Crystal record: CdCoO3 (P4/mmm)

CdCoO3 was built from CaCoO3 (P4/mbm; itself made from SrCoO3 by substitution) by replacing Ca by Cd.

How was it computed?
VASP relaxed the cell in PBEsol, with PBE PAW potentials (O, Co, Cd), a 520 eV cutoff, Gaussian smearing of 0.1 eV. A copy was also relaxed with the machine-learned potential SevenNet-0.

Computing times, on virtual CPUs of a shared server
Method | k-points | One run
PBEsol (VASP) | 11×11×11 | 2 min on 1 CPU
SevenNet-0 | n/a | under 1 s on 1 CPU
One run is the wall time to compute the 5-atom cell from scratch, at fixed geometry with those k-points, plus any analysis of its bands, orbitals and charges, which differs between methods.

A machine-learned potential finds that this structure, once disturbed, distorts and gains at least 170 meV per atom. The density of states is a broadened average over interpolated bands, and can be 20% or more from the value at the Fermi level itself. PBEsol often misses the gap of magnetic compounds like this one. Bulk CdCoO3 was computed with parallel spins. At its relaxed geometry under PBEsol, the lower of two antiparallel starts ends within 15 meV per magnetic atom, so the true order is left open.

Where are the atoms?
Tetragonal, P4/mmm (No. 123), with a = 3.606 Å, c = 3.936 Å
O 2f (0, 1/2, 0), 1d (1/2, 1/2, 1/2)
Cd 1b (0, 0, 1/2)
Co 1c (1/2, 1/2, 0)

What is known of its stability?
At 0 K, SevenNet-0 finds it unstable, with imaginary vibration at the zone centre (down to 125i cm⁻¹).

What does the calculation predict?
Formation energy (eV/atom): PBEsol gives −0.768
Spin moment per atom (μB): PBEsol gives 0.47
Volume per atom (Å³): PBEsol gives 10.23, SevenNet-0 gives 10.94
Bulk modulus (GPa): SevenNet-0 gives 148
Density of states at E_F (states/eV per atom): PBEsol gives 0.59

It has no band gap in PBEsol, and the states at the Fermi level are mainly Co d and O p.